Computed properties of Ca2Sb2O7 (C2/m)

This crystal was derived from Ca2Nb2O7 (C2/m) by replacing Nb by Ta, then replacing Ta by Sb.

Structure relaxed by r2SCAN in our DFT code. Also run on that structure: G0W0@HSE06 (VASP). Relaxed separately: PBEsol (our DFT code).

Computing times, on virtual CPUs of a shared AMD EPYC server
Method | k-points | One run
r2SCAN (our DFT code) | 5×5×5 | 62 s on 1 CPU
PBEsol (our DFT code) | 5×5×5 | 48 s on 1 CPU
r2SCAN+D3(BJ) (our DFT code) | 5×5×5 | 57 s on 2 CPUs
mBEEF (VASP) | 5×5×5 | not given
HISS (our DFT code) | 3×3×3 | 60 s on 1 CPU
HSE06 (VASP) | 3×3×3 | not given
G0W0@HSE06 (VASP) | 2×2×3 | not given
evGW0@r2SCAN (VASP) | 2×2×3 | not given
G0W0+BSE (VASP) | 4×4×4 | not given
One run is the wall time to compute the 11-atom cell from scratch, at fixed geometry with those k-points, plus any analysis of its bands, orbitals and charges, which differs between methods. The time of a method with +BSE in its name includes its semilocal bands and screening, but not the run whose gap it borrows.

The G0W0@HSE06 gap is rough, as its basis and k-mesh aren't fully converged. Spin-orbit coupling is left out of the properties listed below, though the crystal holds Sb.

data_Ca2Sb2O7
_symmetry_space_group_name_H-M 'C2/m'
_symmetry_Int_Tables_number 12
_cell_length_a 6.711
_cell_length_b 9.929
_cell_length_c 5.424
_cell_angle_alpha 90
_cell_angle_beta 100.95
_cell_angle_gamma 90
loop_
_atom_site_label
_atom_site_fract_x
_atom_site_fract_y
_atom_site_fract_z
O1 0 0 0.5
O2 0.5685 0 0.2891
O3 0.2289 0.1612 0.2068
Ca1 0 0.3075 0
Sb1 0.2548 0 0.387

Property | r2SCAN | G0W0@HSE06 | PBEsol
Band gap (eV) | 3.14 | 5.60 | 2.40
Formation energy (eV/atom) | −2.184 | n/a | −2.046
Volume per atom (Å³) | 16.13 | n/a | 16.09
Mean static permittivity | 9.3 | n/a | 10.0
Bulk modulus (GPa) | n/a | n/a | 85
Harmonic-mean electron mass (m_e) | 0.490 | n/a | 0.474

In r2SCAN the gap is indirect; the valence edge is mainly O p. The self-consistent evGW0@r2SCAN in the program VASP gives a band gap of 5.40 eV. Excitons were added by the Bethe-Salpeter equation (G0W0+BSE, in VASP), on r2SCAN bands moved rigidly to the gap of G0W0@HSE06. In tests, such excitons' binding energies lay 10 to 90% above those of published calculations. The ions are held still. In a polar crystal their screening weakens the real binding, at times severalfold if it is well under 1 eV. The equation's k-mesh and limited bands can put its refractive index 5% off, or 10% near the absorption edge. Too narrow a borrowed gap puts the excitons too low by as much, and an index too high. In G0W0+BSE, the lowest direct exciton's binding energy is 1.21 eV, the lowest bright exciton's energy is 4.75 eV and the mean refractive index at 589 nm is 1.76. The binding energy counts from the smallest direct gap, and that exciton is dark or weak.

At 0 K, r2SCAN finds no imaginary vibration at the zone centre, though local-orbital PBEsol in the program SIESTA finds it unstable, with imaginary vibration at the zone centre (down to 60i cm⁻¹).